Relaxed structures: In2PAs

One point defect at a time was put into In2PAs: P vacancy; As vacancy. The perfect cell has 36 atoms. Its lattice was held, and the atoms relaxed.

A neutral P vacancy in In2PAs (P3m1), 36-atom cell, spin-polarized, relaxed in r2SCAN (VASP):
{"group": "R3m", "cell": {"a": 12.714, "c": 20.897}, "sites": [["As", "9b", 0.1049, 0.2098, 0.1307], ["As", "9b", 0.1102, 0.2204, 0.4529], ["As", "9b", 0.1109, 0.2218, 0.7904], ["In", "3a", 0, 0, 0.2021], ["In", "3a", 0, 0, 0.5004], ["In", "3a", 0, 0, 0.8354], ["In", "9b", 0.1092, 0.2183, 0.0017], ["In", "9b", 0.1101, 0.2203, 0.3245], ["In", "9b", 0.1105, 0.221, 0.6641], ["In", "18c", 0.0014, 0.3339, 0.1672], ["P", "3a", 0, 0, 0.6231], ["P", "3a", 0, 0, 0.9584], ["P", "18c", 0.0002, 0.3303, 0.9575]]}

A neutral As vacancy in In2PAs (P3m1), 36-atom cell, spin-polarized, relaxed in r2SCAN (VASP):
{"group": "R3m", "cell": {"a": 12.714, "c": 20.897}, "sites": [["As", "3a", 0, 0, 0.24], ["As", "3a", 0, 0, 0.5709], ["As", "18c", 0.0101, 0.3413, 0.5706], ["In", "3a", 0, 0, 0.1144], ["In", "3a", 0, 0, 0.4437], ["In", "3a", 0, 0, 0.7542], ["In", "9b", 0.1827, 0.0913, 0.9441], ["In", "9b", 0.2205, 0.441, 0.279], ["In", "9b", 0.2209, 0.4419, 0.9477], ["In", "18c", 0.0048, 0.3375, 0.7771], ["P", "9b", 0.2173, 0.1086, 0.0683], ["P", "9b", 0.2199, 0.4398, 0.4034], ["P", "9b", 0.2219, 0.4439, 0.0713]]}

A neutral As vacancy in In2PAs (P3m1), 36-atom cell, spin-polarized, relaxed in PBEsol (GPAW):
{"group": "R3m", "cell": {"a": 12.639, "c": 20.771}, "sites": [["As", "3a", 0, 0, 0.24], ["As", "3a", 0, 0, 0.5708], ["As", "18c", 0.0109, 0.3416, 0.5706], ["In", "3a", 0, 0, 0.1142], ["In", "3a", 0, 0, 0.4435], ["In", "3a", 0, 0, 0.7569], ["In", "9b", 0.1799, 0.09, 0.9433], ["In", "9b", 0.2208, 0.4416, 0.9476], ["In", "9b", 0.2208, 0.4416, 0.2797], ["In", "18c", 0.0051, 0.338, 0.777], ["P", "9b", 0.2169, 0.1084, 0.0675], ["P", "9b", 0.2198, 0.4396, 0.404], ["P", "9b", 0.222, 0.4439, 0.0712]]}
